Relaxed structures: Hf2Ni

In Hf2Ni, every Hf atom was replaced by Ti or Zr. Each began in the structure of Hf2Ni, and the atoms and the lattice relaxed within its symmetry.

Hf2Ni (I4/mcm), relaxed in SCAN+rVV10 (VASP):
{"group": "I4/mcm", "cell": {"a": 6.306, "c": 5.139}, "sites": [["Hf", "8h", 0.1645, 0.3355, 0], ["Ni", "4a", 0, 0, 0.25]]}

Hf2Ni (I4/mcm), relaxed in r2SCAN+SOC (our DFT code):
{"group": "I4/mcm", "cell": {"a": 6.371, "c": 5.226}, "sites": [["Hf", "8h", 0.1649, 0.3351, 0.5], ["Ni", "4a", 0, 0, 0.25]]}

Hf2Ni (I4/mcm), relaxed in HSE12s (our DFT code):
{"group": "I4/mcm", "cell": {"a": 6.372, "c": 5.322}, "sites": [["Hf", "8h", 0.1673, 0.3327, 0.5], ["Ni", "4a", 0, 0, 0.25]]}

Hf2Ni (I4/mcm), relaxed in vdW-DF-cx (SIESTA):
{"group": "I4/mcm", "cell": {"a": 6.364, "c": 5.158}, "sites": [["Hf", "8h", 0.1634, 0.3366, 0], ["Ni", "4a", 0, 0, 0.25]]}

Ti2Ni (I4/mcm), relaxed in LDA (VASP):
{"group": "I4/mcm", "cell": {"a": 5.899, "c": 4.773}, "sites": [["Ni", "4a", 0, 0, 0.25], ["Ti", "8h", 0.159, 0.341, 0]]}

Ti2Ni (I4/mcm), relaxed in SCAN+rVV10 (VASP):
{"group": "I4/mcm", "cell": {"a": 5.968, "c": 4.882}, "sites": [["Ni", "4a", 0, 0, 0.25], ["Ti", "8h", 0.1616, 0.3384, 0.5]]}

Ti2Ni (I4/mcm), relaxed in r2SCAN+SOC (our DFT code):
{"group": "I4/mcm", "cell": {"a": 5.998, "c": 4.902}, "sites": [["Ni", "4a", 0, 0, 0.25], ["Ti", "8h", 0.1607, 0.3393, 0.5]]}

Ti2Ni (I4/mcm), relaxed in HSE12s (our DFT code):
{"group": "I4/mcm", "cell": {"a": 5.944, "c": 4.942}, "sites": [["Ni", "4a", 0, 0, 0.25], ["Ti", "8h", 0.1622, 0.3378, 0.5]]}

Zr2Ni (I4/mcm), relaxed in SCAN+rVV10 (VASP):
{"group": "I4/mcm", "cell": {"a": 6.432, "c": 5.215}, "sites": [["Ni", "4a", 0, 0, 0.25], ["Zr", "8h", 0.1646, 0.3354, 0]]}

Zr2Ni (I4/mcm), relaxed in r2SCAN+SOC (our DFT code):
{"group": "I4/mcm", "cell": {"a": 6.473, "c": 5.241}, "sites": [["Ni", "4a", 0, 0, 0.25], ["Zr", "8h", 0.1642, 0.3358, 0]]}

Zr2Ni (I4/mcm), relaxed in HSE12s (our DFT code):
{"group": "I4/mcm", "cell": {"a": 6.433, "c": 5.306}, "sites": [["Ni", "4a", 0, 0, 0.25], ["Zr", "8h", 0.1654, 0.3346, 0.5]]}

Zr2Ni (I4/mcm), relaxed in vdW-DF-cx (SIESTA):
{"group": "I4/mcm", "cell": {"a": 6.435, "c": 5.162}, "sites": [["Ni", "4a", 0, 0, 0.25], ["Zr", "8h", 0.1627, 0.3373, 0]]}

Ti2Ni (I4/mcm), held on the lattice of Hf2Ni, relaxed in r2SCAN (our DFT code):
{"group": "I4/mcm", "cell": {"a": 6.376, "c": 5.231}, "sites": [["Ni", "4a", 0, 0, 0.25], ["Ti", "8h", 0.1686, 0.3314, 0.5]]}

Ti2Ni (I4/mcm), held on the lattice of Hf2Ni, relaxed in PBEsol (our DFT code):
{"group": "I4/mcm", "cell": {"a": 6.349, "c": 5.139}, "sites": [["Ni", "4a", 0, 0, 0.25], ["Ti", "8h", 0.1659, 0.3341, 0]]}

Ti2Ni (I4/mcm), held on the lattice of Hf2Ni, relaxed in LDA (VASP):
{"group": "I4/mcm", "cell": {"a": 6.28, "c": 5.065}, "sites": [["Ni", "4a", 0, 0, 0.25], ["Ti", "8h", 0.1649, 0.3351, 0]]}

Ti2Ni (I4/mcm), held on the lattice of Hf2Ni, relaxed in SCAN+rVV10 (VASP):
{"group": "I4/mcm", "cell": {"a": 6.306, "c": 5.137}, "sites": [["Ni", "4a", 0, 0, 0.25], ["Ti", "8h", 0.1669, 0.3331, 0]]}

Ti2Ni (I4/mcm), held on the lattice of Hf2Ni, relaxed in r2SCAN+SOC (our DFT code):
{"group": "I4/mcm", "cell": {"a": 6.371, "c": 5.226}, "sites": [["Ni", "4a", 0, 0, 0.25], ["Ti", "8h", 0.1684, 0.3316, 0.5]]}

Ti2Ni (I4/mcm), held on the lattice of Hf2Ni, relaxed in HSE06 (our DFT code):
{"group": "I4/mcm", "cell": {"a": 6.372, "c": 5.315}, "sites": [["Ni", "4a", 0, 0, 0.25], ["Ti", "8h", 0.1731, 0.3269, 0.5]]}

Ti2Ni (I4/mcm), held on the lattice of Hf2Ni, relaxed in HSE12s (our DFT code):
{"group": "I4/mcm", "cell": {"a": 6.372, "c": 5.322}, "sites": [["Ni", "4a", 0, 0, 0.25], ["Ti", "8h", 0.1732, 0.3268, 0.5]]}
